Relaxed structures: Be3ZnO4

In strained Be3ZnO4, one Be atom in 15 (site 1 of 2) was replaced by Li, B or Al. All runs used one cell of 40 atoms, in which the atoms and the lattice normal to the strained plane relaxed.

Li substituting for Be (site 1 of 2) in Be3ZnO4 (I-42m), under +0.5% of biaxial strain in the (001) plane, 1 in 15, spin-polarized, relaxed in PBEsol (VASP):
{"group": "I-4", "cell": {"a": 9.048, "c": 7.96}, "sites": [["Be", "2c", 0, 0.5, 0.25], ["Be", "2d", 0, 0.5, 0.75], ["Be", "8g", 0.1, 0.7991, 0.7432], ["Be", "8g", 0.1008, 0.3031, 0.4992], ["Be", "8g", 0.1014, 0.7982, 0.2581], ["Li", "2a", 0, 0, 0], ["O", "8g", 0.0345, 0.6514, 0.6322], ["O", "8g", 0.0481, 0.1417, 0.8394], ["O", "8g", 0.0565, 0.1699, 0.3679], ["O", "8g", 0.0661, 0.6456, 0.1394], ["O", "8g", 0.2363, 0.2607, 0.6333], ["Zn", "2b", 0, 0, 0.5], ["Zn", "8g", 0.0955, 0.2928, 0.9978]]}

B substituting for Be (site 1 of 2) in Be3ZnO4 (I-42m), under +0.5% of biaxial strain in the (001) plane, 1 in 15, relaxed in PBEsol (VASP):
{"group": "I-4", "cell": {"a": 9.048, "c": 7.803}, "sites": [["B", "2a", 0, 0, 0], ["Be", "2c", 0, 0.5, 0.25], ["Be", "2d", 0, 0.5, 0.75], ["Be", "8g", 0.0962, 0.7968, 0.2472], ["Be", "8g", 0.0993, 0.298, 0.5017], ["Be", "8g", 0.1054, 0.8001, 0.7515], ["O", "8g", 0.0313, 0.6597, 0.6423], ["O", "8g", 0.0405, 0.123, 0.8782], ["O", "8g", 0.0559, 0.1677, 0.3598], ["O", "8g", 0.0687, 0.6426, 0.135], ["O", "8g", 0.2295, 0.2517, 0.6406], ["Zn", "2b", 0, 0, 0.5], ["Zn", "8g", 0.1021, 0.3034, 0.9999]]}

Al substituting for Be (site 1 of 2) in Be3ZnO4 (I-42m), under +0.5% of biaxial strain in the (001) plane, 1 in 15, relaxed in PBEsol (VASP):
{"group": "I-4", "cell": {"a": 9.048, "c": 8.026}, "sites": [["Al", "2a", 0, 0, 0], ["Be", "2c", 0, 0.5, 0.25], ["Be", "2d", 0, 0.5, 0.75], ["Be", "8g", 0.1007, 0.3005, 0.4999], ["Be", "8g", 0.1007, 0.7952, 0.2563], ["Be", "8g", 0.1029, 0.7962, 0.7436], ["O", "8g", 0.0317, 0.6544, 0.6358], ["O", "8g", 0.0465, 0.139, 0.8524], ["O", "8g", 0.0564, 0.1686, 0.3643], ["O", "8g", 0.069, 0.6439, 0.1392], ["O", "8g", 0.2331, 0.2575, 0.6364], ["Zn", "2b", 0, 0, 0.5], ["Zn", "8g", 0.0992, 0.3037, 0.0026]]}
